Relaxed structures: AgAlTe2

Superlattices of AgAlTe2 and AgInTe2 were built with (001) interfaces. Each has n planes of Al and then n of In, and n was varied. Each stands free: its atoms and lattice relaxed, so the two kinds of layer share one in-plane lattice. The two pure crystals are given unstrained, in the same structure.

Ag2AlInTe4 (I-4), 1 + 1 superlattice, relaxed in LDA:
{"group": "I-4", "cell": {"a": 6.279, "c": 12.333}, "sites": [["Ag", "2a", 0, 0, 0], ["Ag", "2c", 0, 0.5, 0.25], ["Al", "2d", 0, 0.5, 0.75], ["In", "2b", 0, 0, 0.5], ["Te", "8g", 0.2381, 0.2518, 0.8696]]}

Ag2AlInTe4 (P2221), 2 + 2 superlattice, relaxed in LDA:
{"group": "P222_1", "cell": {"a": 6.282, "b": 12.34, "c": 6.275}, "sites": [["Ag", "2c", 0, 0.1314, 0.25], ["Ag", "2d", 0.5, 0.3809, 0.25], ["Al", "2c", 0, 0.3793, 0.75], ["In", "2d", 0.5, 0.1288, 0.75], ["Te", "2a", 0.2392, 0, 0], ["Te", "2b", 0.2363, 0.5, 0], ["Te", "4e", 0.2409, 0.2606, 0.5025]]}
